Relaxed structures: Co2HfSi2

Films of Co2HfSi2 with (100) faces were cut to different thicknesses. Each has the bulk's composition, and bare surfaces. Indices refer to the conventional cell of the ordered crystal (I4/mmm). The in-plane lattice was held at the bulk's, and all atoms relaxed.

Co2HfSi2 (I4/mmm), relaxed in PBEsol (GPAW):
{"group": "I4/mmm", "cell": {"a": 3.698, "c": 9.554}, "sites": [["Co", "4d", 0, 0.5, 0.25], ["Hf", "2a", 0, 0, 0], ["Si", "4e", 0, 0, 0.3789]]}

The (100) surface of Co2HfSi2 (I4/mmm), 3.7 Å film, relaxed in PBEsol (GPAW):
10
Lattice="9.5534 0 0 0 3.6984 0 0 0 14.8445" pbc="T T F"
Si 1.337 1.849 6.167
Si 8.216 1.849 6.167
Co 2.484 0 6.582
Co 7.069 0 6.582
Hf 4.777 1.849 7.218
Hf 0 0 7.627
Co 2.293 1.849 8.262
Co 7.261 1.849 8.262
Si 3.44 0 8.678
Si 6.114 0 8.678

The (100) surface of Co2HfSi2 (I4/mmm), 5.5 Å film, relaxed in PBEsol (GPAW):
15
Lattice="9.5534 0 0 0 3.6984 0 0 0 16.689" pbc="T T F"
Si 1.21 1.849 6.336
Si 8.343 1.849 6.336
Co 2.407 0 6.526
Co 7.146 0 6.526
Hf 4.777 1.849 6.726
Hf 0 0 8.345
Si 3.578 0 8.345
Si 5.976 0 8.345
Co 2.285 1.849 8.345
Co 7.269 1.849 8.345
Hf 4.777 1.849 9.963
Co 2.407 0 10.163
Co 7.146 0 10.163
Si 1.21 1.849 10.353
Si 8.343 1.849 10.353

The (100) surface of Co2HfSi2 (I4/mmm), 7.4 Å film, relaxed in PBEsol (GPAW):
20
Lattice="9.5534 0 0 0 3.6984 0 0 0 18.5335" pbc="T T F"
Si 1.235 1.849 6.325
Si 8.319 1.849 6.325
Co 2.441 0 6.537
Co 7.112 0 6.537
Hf 4.777 1.849 6.761
Hf 0 0 8.204
Co 2.376 1.849 8.315
Co 7.178 1.849 8.315
Si 3.613 0 8.402
Si 5.94 0 8.402
Si 1.164 1.849 10.131
Si 8.39 1.849 10.131
Co 2.401 0 10.219
Co 7.152 0 10.219
Hf 4.777 1.849 10.33
Hf 0 0 11.772
Co 2.335 1.849 11.996
Co 7.218 1.849 11.996
Si 3.542 0 12.208
Si 6.011 0 12.208
